Relaxed structures: Zn3CdHgSeTe4

A uniaxial stress strained Zn3CdHgSeTe4 along [010]. Positive strain is tensile. Indices refer to the conventional cell of the ordered crystal (Pm). On the hexagonal axes of the simpler crystal in which Cd and Zn aren't told apart, [010] is of the type <11-20>. The atoms and the rest of the lattice relaxed, so that the only stress is the imposed one.

Zn3CdHgSeTe4 (Pm), relaxed in r2SCAN (VASP):
{"group": "Pm", "cell": {"a": 7.606, "b": 4.39, "c": 18.137, "beta": 98.16}, "sites": [["Cd", "1a", 0.0012, 0, 0.0073], ["Cd", "1a", 0.4065, 0, 0.2079], ["Hg", "1a", 0.199, 0, 0.5993], ["Hg", "1b", 0.7003, 0.5, 0.5992], ["Se", "1a", 0.4509, 0, 0.3554], ["Se", "1b", 0.9456, 0.5, 0.3491], ["Te", "1a", 0.0395, 0, 0.1632], ["Te", "1a", 0.2509, 0, 0.7548], ["Te", "1a", 0.6398, 0, 0.9487], ["Te", "1a", 0.845, 0, 0.5342], ["Te", "1b", 0.1649, 0.5, 0.9497], ["Te", "1b", 0.344, 0.5, 0.535], ["Te", "1b", 0.5653, 0.5, 0.1481], ["Te", "1b", 0.7527, 0.5, 0.7557], ["Zn", "1a", 0.5994, 0, 0.8014], ["Zn", "1a", 0.7937, 0, 0.3873], ["Zn", "1b", 0.1021, 0.5, 0.8026], ["Zn", "1b", 0.2931, 0.5, 0.3884], ["Zn", "1b", 0.5063, 0.5, 0.0006], ["Zn", "1b", 0.8998, 0.5, 0.212]]}

Zn3CdHgSeTe4 (Pm), -3% uniaxial strain along [010], relaxed in r2SCAN (VASP):
{"group": "Pm", "cell": {"a": 7.701, "b": 4.259, "c": 18.291, "beta": 99.14}, "sites": [["Cd", "1a", 0.4046, 0, 0.2084], ["Cd", "1a", 0.999, 0, 0.0079], ["Hg", "1a", 0.1916, 0, 0.6003], ["Hg", "1b", 0.6921, 0.5, 0.6], ["Se", "1a", 0.4555, 0, 0.3549], ["Se", "1b", 0.9493, 0.5, 0.3487], ["Te", "1a", 0.0415, 0, 0.1626], ["Te", "1a", 0.2527, 0, 0.7545], ["Te", "1a", 0.6413, 0, 0.9482], ["Te", "1a", 0.8428, 0, 0.5337], ["Te", "1b", 0.1664, 0.5, 0.9491], ["Te", "1b", 0.3415, 0.5, 0.5341], ["Te", "1b", 0.5671, 0.5, 0.1475], ["Te", "1b", 0.7541, 0.5, 0.7553], ["Zn", "1a", 0.5986, 0, 0.8021], ["Zn", "1a", 0.7993, 0, 0.3877], ["Zn", "1b", 0.1007, 0.5, 0.803], ["Zn", "1b", 0.2989, 0.5, 0.3885], ["Zn", "1b", 0.5046, 0.5, 0.001], ["Zn", "1b", 0.8984, 0.5, 0.2126]]}

Zn3CdHgSeTe4 (Pm), -3% uniaxial strain along [010], relaxed in PBEsol (VASP):
{"group": "Pm", "cell": {"a": 7.646, "b": 4.225, "c": 18.168, "beta": 99.11}, "sites": [["Cd", "1a", 0.4045, 0, 0.2087], ["Cd", "1a", 0.9981, 0, 0.0079], ["Hg", "1a", 0.1915, 0, 0.6002], ["Hg", "1b", 0.6921, 0.5, 0.6005], ["Se", "1a", 0.4552, 0, 0.3552], ["Se", "1b", 0.9497, 0.5, 0.3491], ["Te", "1a", 0.0419, 0, 0.1624], ["Te", "1a", 0.2541, 0, 0.7543], ["Te", "1a", 0.6409, 0, 0.9485], ["Te", "1a", 0.843, 0, 0.5335], ["Te", "1b", 0.166, 0.5, 0.9494], ["Te", "1b", 0.3422, 0.5, 0.5337], ["Te", "1b", 0.5674, 0.5, 0.148], ["Te", "1b", 0.7558, 0.5, 0.7555], ["Zn", "1a", 0.5994, 0, 0.8024], ["Zn", "1a", 0.7972, 0, 0.3863], ["Zn", "1b", 0.1025, 0.5, 0.8033], ["Zn", "1b", 0.2957, 0.5, 0.3865], ["Zn", "1b", 0.5039, 0.5, 0.0018], ["Zn", "1b", 0.899, 0.5, 0.2127]]}

Zn3CdHgSeTe4 (Pm), -1.5% uniaxial strain along [010], relaxed in r2SCAN (VASP):
{"group": "Pm", "cell": {"a": 7.654, "b": 4.325, "c": 18.215, "beta": 98.67}, "sites": [["Cd", "1a", 0.4055, 0, 0.2082], ["Cd", "1a", 0, 0, 0.0076], ["Hg", "1a", 0.1947, 0, 0.5997], ["Hg", "1b", 0.6951, 0.5, 0.5998], ["Se", "1a", 0.4534, 0, 0.3553], ["Se", "1b", 0.9475, 0.5, 0.349], ["Te", "1a", 0.0403, 0, 0.1629], ["Te", "1a", 0.2526, 0, 0.7545], ["Te", "1a", 0.6404, 0, 0.9484], ["Te", "1a", 0.8432, 0, 0.5342], ["Te", "1b", 0.1654, 0.5, 0.9492], ["Te", "1b", 0.342, 0.5, 0.5345], ["Te", "1b", 0.5659, 0.5, 0.1477], ["Te", "1b", 0.7541, 0.5, 0.7556], ["Zn", "1a", 0.5997, 0, 0.8017], ["Zn", "1a", 0.7976, 0, 0.388], ["Zn", "1b", 0.1026, 0.5, 0.8025], ["Zn", "1b", 0.2958, 0.5, 0.3883], ["Zn", "1b", 0.5052, 0.5, 0.0006], ["Zn", "1b", 0.899, 0.5, 0.2124]]}

Zn3CdHgSeTe4 (Pm), -1.5% uniaxial strain along [010], relaxed in PBEsol (VASP):
{"group": "Pm", "cell": {"a": 7.601, "b": 4.29, "c": 18.09, "beta": 98.65}, "sites": [["Cd", "1a", 0.405, 0, 0.2084], ["Cd", "1a", 0.999, 0, 0.0076], ["Hg", "1a", 0.195, 0, 0.5997], ["Hg", "1b", 0.6954, 0.5, 0.6001], ["Se", "1a", 0.4535, 0, 0.3554], ["Se", "1b", 0.9483, 0.5, 0.3494], ["Te", "1a", 0.0405, 0, 0.1627], ["Te", "1a", 0.2532, 0, 0.7545], ["Te", "1a", 0.6399, 0, 0.9488], ["Te", "1a", 0.844, 0, 0.5339], ["Te", "1b", 0.1649, 0.5, 0.9496], ["Te", "1b", 0.3432, 0.5, 0.534], ["Te", "1b", 0.5662, 0.5, 0.1483], ["Te", "1b", 0.7547, 0.5, 0.7558], ["Zn", "1a", 0.5999, 0, 0.8022], ["Zn", "1a", 0.7963, 0, 0.3862], ["Zn", "1b", 0.1028, 0.5, 0.8029], ["Zn", "1b", 0.2946, 0.5, 0.3863], ["Zn", "1b", 0.5045, 0.5, 0.0015], ["Zn", "1b", 0.8994, 0.5, 0.2125]]}

Zn3CdHgSeTe4 (Pm), +1.5% uniaxial strain along [010], relaxed in r2SCAN (VASP):
{"group": "Pm", "cell": {"a": 7.559, "b": 4.457, "c": 18.058, "beta": 97.67}, "sites": [["Cd", "1a", 0.0019, 0, 0.0068], ["Cd", "1a", 0.4074, 0, 0.2075], ["Hg", "1a", 0.2013, 0, 0.5986], ["Hg", "1b", 0.7016, 0.5, 0.599], ["Se", "1a", 0.4506, 0, 0.3556], ["Se", "1b", 0.9455, 0.5, 0.3495], ["Te", "1a", 0.0385, 0, 0.1634], ["Te", "1a", 0.2505, 0, 0.7547], ["Te", "1a", 0.6383, 0, 0.9493], ["Te", "1a", 0.8446, 0, 0.5348], ["Te", "1b", 0.1634, 0.5, 0.9496], ["Te", "1b", 0.3437, 0.5, 0.535], ["Te", "1b", 0.5648, 0.5, 0.1486], ["Te", "1b", 0.7517, 0.5, 0.7561], ["Zn", "1a", 0.6, 0, 0.8016], ["Zn", "1a", 0.7934, 0, 0.3876], ["Zn", "1b", 0.1027, 0.5, 0.8016], ["Zn", "1b", 0.2927, 0.5, 0.3878], ["Zn", "1b", 0.5061, 0.5, 0.0007], ["Zn", "1b", 0.9013, 0.5, 0.212]]}

Zn3CdHgSeTe4 (Pm), +1.5% uniaxial strain along [010], relaxed in PBEsol (VASP):
{"group": "Pm", "cell": {"a": 7.487, "b": 4.421, "c": 17.938, "beta": 97.67}, "sites": [["Cd", "1a", 0.0021, 0, 0.0071], ["Cd", "1a", 0.4075, 0, 0.2076], ["Hg", "1a", 0.1976, 0, 0.5989], ["Hg", "1b", 0.6975, 0.5, 0.5992], ["Se", "1a", 0.4532, 0, 0.3557], ["Se", "1b", 0.9484, 0.5, 0.35], ["Te", "1a", 0.0385, 0, 0.1633], ["Te", "1a", 0.2507, 0, 0.7549], ["Te", "1a", 0.6386, 0, 0.9494], ["Te", "1a", 0.8411, 0, 0.5346], ["Te", "1b", 0.1634, 0.5, 0.9499], ["Te", "1b", 0.34, 0.5, 0.5346], ["Te", "1b", 0.5647, 0.5, 0.1487], ["Te", "1b", 0.752, 0.5, 0.7561], ["Zn", "1a", 0.6009, 0, 0.8018], ["Zn", "1a", 0.7968, 0, 0.3865], ["Zn", "1b", 0.1035, 0.5, 0.8023], ["Zn", "1b", 0.2951, 0.5, 0.3863], ["Zn", "1b", 0.5069, 0.5, 0.0009], ["Zn", "1b", 0.9015, 0.5, 0.2122]]}

Zn3CdHgSeTe4 (Pm), +3% uniaxial strain along [010], relaxed in r2SCAN (VASP):
{"group": "Pm", "cell": {"a": 7.51, "b": 4.522, "c": 17.979, "beta": 97.12}, "sites": [["Cd", "1a", 0.0047, 0, 0.0066], ["Cd", "1a", 0.4086, 0, 0.2072], ["Hg", "1a", 0.2037, 0, 0.5983], ["Hg", "1b", 0.7035, 0.5, 0.5984], ["Se", "1a", 0.447, 0, 0.3558], ["Se", "1b", 0.9422, 0.5, 0.3498], ["Te", "1a", 0.0378, 0, 0.1637], ["Te", "1a", 0.2509, 0, 0.7551], ["Te", "1a", 0.6394, 0, 0.9496], ["Te", "1a", 0.8445, 0, 0.5351], ["Te", "1b", 0.1644, 0.5, 0.9499], ["Te", "1b", 0.3431, 0.5, 0.5351], ["Te", "1b", 0.5646, 0.5, 0.1489], ["Te", "1b", 0.752, 0.5, 0.7562], ["Zn", "1a", 0.6021, 0, 0.8015], ["Zn", "1a", 0.7887, 0, 0.3875], ["Zn", "1b", 0.1041, 0.5, 0.8015], ["Zn", "1b", 0.2873, 0.5, 0.3875], ["Zn", "1b", 0.5089, 0.5, 0.0005], ["Zn", "1b", 0.9024, 0.5, 0.212]]}

Zn3CdHgSeTe4 (Pm), +3% uniaxial strain along [010], relaxed in PBEsol (VASP):
{"group": "Pm", "cell": {"a": 7.44, "b": 4.486, "c": 17.857, "beta": 97.11}, "sites": [["Cd", "1a", 0.0037, 0, 0.0067], ["Cd", "1a", 0.408, 0, 0.2072], ["Hg", "1a", 0.2006, 0, 0.5984], ["Hg", "1b", 0.7004, 0.5, 0.5988], ["Se", "1a", 0.4514, 0, 0.3559], ["Se", "1b", 0.9468, 0.5, 0.3502], ["Te", "1a", 0.037, 0, 0.1636], ["Te", "1a", 0.2498, 0, 0.7551], ["Te", "1a", 0.6383, 0, 0.9497], ["Te", "1a", 0.8417, 0, 0.535], ["Te", "1b", 0.1631, 0.5, 0.9502], ["Te", "1b", 0.3406, 0.5, 0.5348], ["Te", "1b", 0.5637, 0.5, 0.149], ["Te", "1b", 0.7511, 0.5, 0.7563], ["Zn", "1a", 0.6012, 0, 0.8017], ["Zn", "1a", 0.795, 0, 0.3864], ["Zn", "1b", 0.1038, 0.5, 0.802], ["Zn", "1b", 0.2934, 0.5, 0.3861], ["Zn", "1b", 0.5083, 0.5, 0.0007], ["Zn", "1b", 0.9019, 0.5, 0.2121]]}

Zn3CdHgSeTe4 (Pm), +3% uniaxial strain along [010], other dimensions held, relaxed in r2SCAN (VASP):
{"group": "Pm", "cell": {"a": 7.606, "b": 4.522, "c": 18.135, "beta": 98.17}, "sites": [["Cd", "1a", 0.0028, 0, 0.0062], ["Cd", "1a", 0.4084, 0, 0.2069], ["Hg", "1a", 0.2021, 0, 0.5977], ["Hg", "1b", 0.7028, 0.5, 0.5987], ["Se", "1a", 0.4503, 0, 0.3554], ["Se", "1b", 0.9456, 0.5, 0.3496], ["Te", "1a", 0.0384, 0, 0.1633], ["Te", "1a", 0.2495, 0, 0.7546], ["Te", "1a", 0.6376, 0, 0.9496], ["Te", "1a", 0.8438, 0, 0.5354], ["Te", "1b", 0.1628, 0.5, 0.9498], ["Te", "1b", 0.3434, 0.5, 0.5355], ["Te", "1b", 0.5648, 0.5, 0.1491], ["Te", "1b", 0.7509, 0.5, 0.7563], ["Zn", "1a", 0.5996, 0, 0.8016], ["Zn", "1a", 0.7921, 0, 0.3879], ["Zn", "1b", 0.1034, 0.5, 0.8015], ["Zn", "1b", 0.2921, 0.5, 0.3882], ["Zn", "1b", 0.5064, 0.5, 0.0007], ["Zn", "1b", 0.9031, 0.5, 0.212]]}

Zn3CdHgSeTe4 (Pm), +3% uniaxial strain along [010], other dimensions held, relaxed in PBEsol (VASP):
{"group": "Pm", "cell": {"a": 7.547, "b": 4.486, "c": 18.01, "beta": 98.15}, "sites": [["Cd", "1a", 0.0033, 0, 0.0064], ["Cd", "1a", 0.4075, 0, 0.207], ["Hg", "1a", 0.1993, 0, 0.5982], ["Hg", "1b", 0.6994, 0.5, 0.5986], ["Se", "1a", 0.4524, 0, 0.3555], ["Se", "1b", 0.9478, 0.5, 0.3499], ["Te", "1a", 0.0377, 0, 0.1632], ["Te", "1a", 0.2499, 0, 0.7549], ["Te", "1a", 0.6383, 0, 0.9498], ["Te", "1a", 0.8413, 0, 0.5352], ["Te", "1b", 0.1633, 0.5, 0.9502], ["Te", "1b", 0.3403, 0.5, 0.5353], ["Te", "1b", 0.5638, 0.5, 0.1493], ["Te", "1b", 0.7512, 0.5, 0.7562], ["Zn", "1a", 0.6009, 0, 0.8018], ["Zn", "1a", 0.7956, 0, 0.3867], ["Zn", "1b", 0.1036, 0.5, 0.802], ["Zn", "1b", 0.2947, 0.5, 0.3868], ["Zn", "1b", 0.5076, 0.5, 0.0009], ["Zn", "1b", 0.9021, 0.5, 0.2119]]}
